Relaxed structures: BaFe2Al9

One point defect at a time was put into BaFe2Al9: Fe vacancy; Al interstitial; O interstitial. The perfect cell has 24 atoms. Its lattice was held, and the atoms relaxed.

A neutral Fe vacancy in BaFe2Al9 (P6/mmm), 24-atom cell, relaxed in r2SCAN (VASP):
{"group": "P-6m2", "cell": {"a": 7.933, "c": 7.889}, "sites": [["Al", "3j", 0.0125, 0.5062, 0], ["Al", "3k", 0.5008, 0.0015, 0.5], ["Al", "6n", 0.2154, 0.4308, 0.2554], ["Al", "6n", 0.4364, 0.2182, 0.2436], ["Ba", "1a", 0, 0, 0], ["Ba", "1b", 0, 0, 0.5], ["Fe", "1d", "1/3", "2/3", 0.5], ["Fe", "1e", "2/3", "1/3", 0], ["Fe", "1f", "2/3", "1/3", 0.5]]}

A neutral Fe vacancy in BaFe2Al9 (P6/mmm), 24-atom cell, relaxed in PBEsol (VASP):
{"group": "P-6m2", "cell": {"a": 7.943, "c": 7.788}, "sites": [["Al", "3j", 0.5065, 0.0131, 0], ["Al", "3k", 0.0016, 0.5008, 0.5], ["Al", "6n", 0.2167, 0.4333, 0.2438], ["Al", "6n", 0.4275, 0.2137, 0.2556], ["Ba", "1a", 0, 0, 0], ["Ba", "1b", 0, 0, 0.5], ["Fe", "1c", "1/3", "2/3", 0], ["Fe", "1d", "1/3", "2/3", 0.5], ["Fe", "1f", "2/3", "1/3", 0.5]]}

A neutral Al interstitial in BaFe2Al9 (P6/mmm), 24-atom cell, relaxed in r2SCAN (VASP):
{"group": "Cmmm", "cell": {"a": 7.933, "b": 13.74, "c": 7.889}, "sites": [["Al", "2b", 0, 0.5, 0], ["Al", "4e", 0.25, 0.25, 0], ["Al", "4f", 0.25, 0.25, 0.5], ["Al", "4h", 0.1446, 0.5, 0.5], ["Al", "8n", 0, 0.2165, 0.2505], ["Al", "16r", 0.1769, 0.3852, 0.2419], ["Ba", "2a", 0, 0, 0], ["Ba", "2d", 0, 0, 0.5], ["Fe", "4i", 0, 0.3353, 0], ["Fe", "4j", 0, 0.3421, 0.5]]}

A neutral Al interstitial in BaFe2Al9 (P6/mmm), 24-atom cell, relaxed in PBEsol (VASP):
{"group": "Cmmm", "cell": {"a": 7.943, "b": 13.758, "c": 7.788}, "sites": [["Al", "2a", 0, 0, 0], ["Al", "4e", 0.25, 0.25, 0], ["Al", "4f", 0.25, 0.25, 0.5], ["Al", "4h", 0.145, 0, 0.5], ["Al", "8n", 0, 0.2848, 0.2508], ["Al", "16r", 0.1792, 0.1139, 0.2406], ["Ba", "2b", 0, 0.5, 0], ["Ba", "2c", 0, 0.5, 0.5], ["Fe", "4i", 0, 0.165, 0], ["Fe", "4j", 0, 0.158, 0.5]]}

A neutral O interstitial in BaFe2Al9 (P6/mmm), 24-atom cell, relaxed in r2SCAN (VASP):
{"group": "P-6m2", "cell": {"a": 7.933, "c": 7.889}, "sites": [["Al", "3j", 0.2189, 0.4379, 0], ["Al", "3j", 0.4374, 0.2187, 0], ["Al", "3k", 0.199, 0.3981, 0.5], ["Al", "3k", 0.4382, 0.2191, 0.5], ["Al", "6n", 0.5023, 0.0046, 0.2423], ["Ba", "2g", 0, 0, 0.2408], ["Fe", "2h", "1/3", "2/3", 0.2494], ["Fe", "2i", "2/3", "1/3", 0.2503], ["O", "1d", "1/3", "2/3", 0.5]]}

A neutral O interstitial in BaFe2Al9 (P6/mmm), 24-atom cell, relaxed in PBEsol (VASP):
{"group": "P-6", "cell": {"a": 7.943, "c": 7.788}, "sites": [["Al", "3j", 0.2179, 0.4358, 0], ["Al", "3j", 0.3956, 0.1978, 0], ["Al", "3k", 0.2171, 0.4342, 0.5], ["Al", "3k", 0.4343, 0.2171, 0.5], ["Al", "6l", 0.0039, 0.502, 0.2566], ["Ba", "2g", 0, 0, 0.2595], ["Fe", "2h", "1/3", "2/3", 0.2497], ["Fe", "2i", "2/3", "1/3", 0.2513], ["O", "1e", "2/3", "1/3", 0]]}
